CsRbCl8 (Pc)

This crystal was modelled from CsRbI8 (Pc; itself made from CsI4 by substitution) by replacing I by Cl.

How was it computed?
PBE: plane-wave DFT (GPAW), gave the structure
HSE06: hybrid DFT (VASP), at the PBE geometry
PET-OMat-S: machine-learned potential, relaxed for itself

Computing times, on virtual CPUs of a shared server
Method | k-points | One run
PBE (GPAW) | 2×2×2 | 3.9 min on 2 CPUs
HSE06 (VASP) | 1×1×1 | not given
PET-OMat-S | n/a | under 1 s on 1 CPU
One run is the wall time to compute the 20-atom cell from scratch, at fixed geometry with those k-points, plus any analysis of its bands, orbitals and charges, which differs between methods.

The HSE06 k-mesh misses a band edge, which was reached by a step of 0.09 eV along the PBE bands.

Where are the atoms?
The crystal is monoclinic (Pc). Its primitive cell in extended XYZ format, in Å:
20
Lattice="9.405 0 0.0099 0 7.5813 0 -3.8959 0 9.5598" pbc="T T T"
Rb 1.698 6.714 1.994
Rb -0.25 0.867 6.774
Cl 4.444 5.985 4.103
Cl 2.244 2.849 4.881
Cl -0.996 4.143 5.811
Cl 2.98 2.284 0.543
Cl -2.898 6.956 8.251
Cl 8.514 4.633 1.499
Cl 1.032 5.297 5.323
Cl 0.952 3.438 1.031
Cl 6.566 2.948 6.279
Cl 1.191 6.639 9.403
Cl 2.496 1.596 8.883
Cl 3.139 0.943 4.623
Cl 4.192 4.733 0.102
Cl 4.568 0.516 8.558
Cl 6.516 7.065 3.778
Cl -0.95 0.626 3.472
Cs 5.8 2.852 2.804
Cs 3.852 4.729 7.584

What is known of its stability?
At 0 K, PET-OMat-S finds almost no stiffness against one strain.

What does the calculation predict?
Band gap (eV): PBE gives 2.48, HSE06 gives 3.95
Formation energy (eV/atom): PBE gives −0.895, PET-OMat-S gives −1.067
Volume per atom (Å³): PBE gives 34.10, PET-OMat-S gives 35.23

In PBE the gap is direct; the valence edge is mainly Cl p; the conduction edge is mainly Cl p. Local-orbital LDA in the program CP2K disagrees on the volume per atom, giving 27.03 Å³.